Relaxed structures: Sc2MnNiO6

One point defect at a time was put into Sc2MnNiO6: O vacancy (site 2 of 3); Mn vacancy; Ni vacancy. The perfect cell has 40 atoms. Its lattice was held, and the atoms relaxed.

Sc2MnNiO6 (P21/c), spin-polarized, not the ground state, relaxed in r2SCAN:
{"group": "P2_1/c", "cell": {"a": 4.986, "b": 5.342, "c": 8.811, "beta": 123.54}, "sites": [["Mn", "2d", 0.5, 0, 0.5], ["Ni", "2a", 0, 0, 0], ["O", "4e", 0.1301, 0.6827, 0.9364], ["O", "4e", 0.2502, 0.2018, 0.9257], ["O", "4e", 0.3974, 0.5576, 0.7596], ["Sc", "4e", 0.2187, 0.5763, 0.2462]]}

A neutral O vacancy (site 2 of 3) in Sc2MnNiO6 (P21/c), 40-atom cell, spin-polarized, not the ground state, relaxed in r2SCAN:
39
Lattice="-4.9855 5.3424 -0.0049 -4.9855 -5.3424 -0.0049 0.1098 0 7.3434" pbc="T T T"
Mn -2.516 -2.679 0.004
Mn -2.52 2.65 -0.003
O -5.98 -3.69 0.442
O -1.69 -1.018 0.433
O -5.93 1.728 0.45
O -6.55 -0.989 0.577
O -3.163 -2.973 1.749
Sc -5.128 -2.213 1.749
O -3.166 2.31 1.774
Sc -5.059 3.066 1.792
O -9.248 -0.317 1.877
O -4.219 -0.283 1.926
Sc -7.285 0.397 1.854
Sc -2.275 0.402 1.866
O -5.798 -3.741 3.108
O -6.43 -0.978 3.215
O -1.454 -1.002 3.163
O -5.782 1.609 3.151
Ni -2.457 -2.674 3.635
Mn -9.904 0.002 3.644
Mn -4.902 0.007 3.697
Ni -2.428 2.655 3.684
O -8.379 0.971 4.134
O -4.024 -1.579 4.249
O -4.03 3.763 4.199
O -3.4 1 4.311
O -0.624 0.289 5.417
Sc -4.786 -3.092 5.527
Sc -2.551 -0.479 5.535
Sc -7.516 -0.419 5.489
O -5.574 0.31 5.464
Sc -4.855 2.31 5.467
O -6.772 2.951 5.539
O -6.723 -2.39 5.569
O -8.267 1.072 6.785
O -3.949 -1.685 6.898
O -3.964 3.588 6.861
Ni -4.8 0.068 7.319
Ni -4.877 5.324 7.321

A neutral O vacancy (site 2 of 3) in Sc2MnNiO6 (P21/c), 40-atom cell, spin-polarized, not the ground state, relaxed in PBEsol:
39
Lattice="-4.951 5.3302 -0.0138 -4.951 -5.3302 -0.0138 0.1221 0 7.2749" pbc="T T T"
Mn -7.433 -2.64 0.012
O -5.934 -3.677 0.437
O -1.668 -1.017 0.428
O -5.875 1.698 0.422
O -6.53 -1.019 0.541
O -3.14 -2.964 1.735
Sc -5.078 -2.201 1.753
O -9.178 -0.309 1.833
Sc -7.236 0.42 1.836
Sc -2.248 0.415 1.847
O -3.146 2.317 1.766
Sc -5.043 3.081 1.752
O -4.192 -0.269 1.865
O -5.75 -3.723 3.087
O -1.455 -0.998 3.142
O -5.737 1.609 3.108
O -6.396 -0.977 3.175
Ni -2.428 -2.67 3.594
Mn -9.829 -0.002 3.598
Mn -4.862 0.012 3.647
Ni -2.406 2.652 3.651
O -8.294 0.968 4.065
O -3.996 -1.589 4.168
O -3.992 3.753 4.161
O -3.357 1.003 4.269
Sc -7.462 -0.429 5.415
O -5.517 0.297 5.42
O -0.615 0.287 5.383
Sc -4.801 2.284 5.417
Sc -4.734 -3.099 5.454
O -6.671 -2.394 5.51
Sc -2.527 -0.504 5.461
O -6.706 2.931 5.457
O -8.205 1.067 6.702
O -3.91 -1.66 6.808
O -3.931 3.577 6.812
Ni -4.757 0.06 7.245
Ni -4.832 5.318 7.246
Mn -2.374 -2.677 7.264

A neutral Mn vacancy in Sc2MnNiO6 (P21/c), 40-atom cell, spin-polarized, not the ground state, relaxed in r2SCAN:
39
Lattice="-4.9855 5.3424 -0.0049 -4.9855 -5.3424 -0.0049 0.1098 0 7.3434" pbc="T T T"
Ni -4.986 0 -0.005
Ni 0 0 0
Mn -2.493 2.671 -0.002
O -5.834 1.585 0.33
O -5.909 -3.635 0.418
O -6.591 -1.035 0.44
O -1.514 -0.923 0.393
Sc -7.356 0.611 1.552
Sc -5.213 3.068 1.624
Sc -4.984 -2.25 1.735
Sc -2.317 0.396 1.794
O -3.164 2.388 1.761
O -9.266 -0.274 1.877
O -4.271 -0.273 1.918
O -3.126 -2.904 2
O -5.896 1.556 3.035
O -5.92 -3.772 3.075
O -6.428 -1.079 3.13
O -1.416 -1.051 3.077
Ni -2.438 -2.671 3.669
Mn -4.931 0 3.667
Mn 0.055 0 3.672
Ni -2.438 2.671 3.669
O -3.433 1.079 4.203
O -3.965 -1.556 4.299
O -8.446 1.051 4.257
O -3.941 3.772 4.258
O -6.735 2.904 5.333
O -5.59 0.273 5.415
Sc -7.544 -0.396 5.54
O -0.595 0.274 5.456
O -6.698 -2.388 5.573
Sc -4.878 2.25 5.599
Sc -4.648 -3.068 5.71
Sc -2.505 -0.611 5.782
O -8.347 0.923 6.94
O -3.27 1.035 6.894
O -3.953 3.635 6.916
O -4.028 -1.585 7.004

A neutral Mn vacancy in Sc2MnNiO6 (P21/c), 40-atom cell, spin-polarized, not the ground state, relaxed in PBEsol:
39
Lattice="-4.951 5.3302 -0.0138 -4.951 -5.3302 -0.0138 0.1221 0 7.2749" pbc="T T T"
Ni -4.951 0 -0.014
Ni 0 0 0
Mn -2.475 2.665 -0.007
O -5.795 1.588 0.314
O -5.858 -3.627 0.402
O -6.551 -1.037 0.416
O -1.519 -0.924 0.385
Sc -7.292 0.608 1.534
Sc -5.191 3.076 1.593
Sc -4.951 -2.234 1.713
O -9.204 -0.279 1.835
Sc -2.292 0.417 1.775
O -3.145 2.393 1.756
O -4.238 -0.257 1.879
O -3.093 -2.891 1.956
O -5.866 -3.765 3.036
O -5.848 1.569 3.009
O -6.384 -1.059 3.083
O -1.42 -1.056 3.059
Ni -2.414 -2.665 3.631
Mn -4.89 0 3.624
Mn 0.061 0 3.637
Ni -2.414 2.665 3.631
O -3.932 -1.569 4.238
O -8.36 1.056 4.189
O -3.395 1.059 4.164
O -3.914 3.765 4.211
O -6.687 2.891 5.291
O -5.542 0.257 5.368
O -0.576 0.279 5.412
O -6.635 -2.393 5.492
Sc -7.488 -0.417 5.473
Sc -4.829 2.234 5.534
Sc -4.589 -3.076 5.654
Sc -2.488 -0.608 5.714
O -3.229 1.037 6.832
O -3.922 3.627 6.845
O -3.985 -1.588 6.934
O -8.26 0.924 6.862

A neutral Ni vacancy in Sc2MnNiO6 (P21/c), 40-atom cell, spin-polarized, not the ground state, relaxed in r2SCAN:
39
Lattice="-4.9855 5.3424 -0.0049 -4.9855 -5.3424 -0.0049 0.1098 0 7.3434" pbc="T T T"
Mn -2.493 -2.671 -0.002
Ni -4.986 0 -0.005
Ni 0 0 0
Mn -2.493 2.671 -0.002
O -6.017 -3.707 0.612
O -6.468 -1.071 0.601
O -1.497 -1.073 0.581
O -6.001 1.61 0.56
O -3.169 -2.94 1.747
O -3.21 2.426 1.663
O -9.288 -0.275 1.823
O -4.279 -0.281 1.883
Sc -7.323 0.423 1.922
Sc -5.065 3.083 1.904
Sc -5.177 -2.268 1.995
Sc -2.363 0.614 2.124
O -5.784 1.637 3.219
O -5.762 -3.752 3.266
O -6.472 -0.92 3.251
O -1.519 -0.939 3.289
Ni -2.438 -2.671 3.669
Mn -4.931 0 3.667
Mn 0.055 0 3.672
O -8.343 0.939 4.045
O -4.078 -1.637 4.115
O -3.389 0.92 4.083
O -4.099 3.752 4.068
Sc -7.499 -0.614 5.21
Sc -4.684 2.268 5.339
Sc -4.797 -3.083 5.429
Sc -2.538 -0.423 5.412
O -5.583 0.281 5.45
O -0.574 0.275 5.511
O -6.692 2.94 5.587
O -6.651 -2.426 5.67
O -3.393 1.071 6.733
O -3.845 3.707 6.722
O -3.861 -1.61 6.774
O -8.364 1.073 6.753

A neutral Ni vacancy in Sc2MnNiO6 (P21/c), 40-atom cell, spin-polarized, not the ground state, relaxed in PBEsol:
39
Lattice="-4.951 5.3302 -0.0138 -4.951 -5.3302 -0.0138 0.1221 0 7.2749" pbc="T T T"
Mn -2.475 -2.665 -0.007
Ni -4.951 0 -0.014
Ni 0 0 0
Mn -2.475 2.665 -0.007
O -5.95 1.612 0.549
O -5.953 -3.701 0.582
O -6.448 -1.082 0.589
O -1.51 -1.068 0.577
O -3.155 -2.931 1.739
O -3.182 2.41 1.658
O -9.223 -0.274 1.772
O -4.256 -0.28 1.837
Sc -7.262 0.428 1.884
Sc -5.033 3.085 1.86
Sc -5.162 -2.252 1.966
Sc -2.335 0.596 2.066
O -5.726 -3.755 3.223
O -6.43 -0.915 3.223
O -5.744 1.648 3.194
O -1.515 -0.954 3.264
Ni -2.414 -2.665 3.631
Mn -4.89 0 3.624
Mn 0.061 0 3.637
O -3.35 0.915 4.025
O -8.265 0.954 3.983
O -4.054 3.755 4.025
O -4.036 -1.648 4.054
Sc -7.445 -0.596 5.181
Sc -4.618 2.252 5.281
Sc -4.746 -3.085 5.388
Sc -2.518 -0.428 5.363
O -5.524 0.28 5.41
O -0.557 0.274 5.475
O -6.625 2.931 5.509
O -6.598 -2.41 5.59
O -3.83 -1.612 6.698
O -8.27 1.068 6.67
O -3.332 1.082 6.658
O -3.827 3.701 6.665
